Tetragonal UAuAs2 from first principles

This crystal was built from UPdAs2 (P4/nmm) by replacing Pd by Au.

Method
Structure relaxed by PBEsol in our DFT code. Also run on that structure: the hybrid HSE06 (our DFT code).

Computing times, on virtual CPUs of a shared AMD EPYC server
Method | k-points | One run
PBEsol (our DFT code) | 9×9×4 | 1.7 min on 2 CPUs
SCAN+rVV10 (VASP) | 9×9×4 | not given
r2SCAN (VASP) | 9×9×4 | not given
HSE06 (our DFT code) | 7×7×3 | 2.6 min on 16 CPUs
HSE12s (our DFT code) | 7×7×3 | 3.6 min on 16 CPUs
One run is the wall time to compute the 8-atom cell from scratch, at fixed geometry with those k-points, plus any analysis of its bands, orbitals and charges, which differs between methods.

In compounds of U, Np and Pu the orbital moment opposes the spin and is usually the larger, so a spin moment doesn't compare with a measured moment. Several 5f metals to which DFT gives moments, such as δ-Pu and UAl2, really have no magnetic order. Spin-orbit coupling is strong in a 5f shell, and a method leaves it out unless its name or settings say otherwise. PBEsol: Without a Hubbard U, the 5f levels lie too near the Fermi level, and PBEsol's volumes for magnetic 5f compounds are typically 4 to 5% below the measured ones. HSE06: A partly filled 5f shell can settle in one of several states, which need not be the lowest, nor the same in every cell. HSE06 tends to make a metal's bands too wide and its moments too large, so a GGA is often nearer to measurement. Bulk UAuAs2 was computed with parallel spins. At its relaxed geometry under PBEsol, the lower of two antiparallel starts ends within 15 meV per magnetic atom, so the true order is left open.

Structure
The crystal is tetragonal (P4/nmm). Its primitive cell in extended XYZ format, in Å:
8
Lattice="4.0014 0 0 0 4.0014 0 0 0 9.5608" pbc="T T T"
As 2.001 2.001 0
As 0 0 0
As 2.001 0 2.78
As 0 2.001 6.781
Au 2.001 2.001 4.78
Au 0 0 4.78
U 2.001 0 7.366
U 0 2.001 2.194

Properties
Formation energy (eV/atom): PBEsol gives −0.409
Spin moment per atom (μB): PBEsol gives 0.52, HSE06 gives 0.56
Volume per atom (Å³): PBEsol gives 19.13

It has no band gap in PBEsol, and the states at the Fermi level are mainly U f. It has none in HSE06 or HSE12s either. r2SCAN in the program VASP disagrees on the formation energy, giving −0.622 eV/atom.

Stability
At 0 K, the machine-learned potential PET-OMat-S finds no imaginary vibration in a supercell of 32 atoms.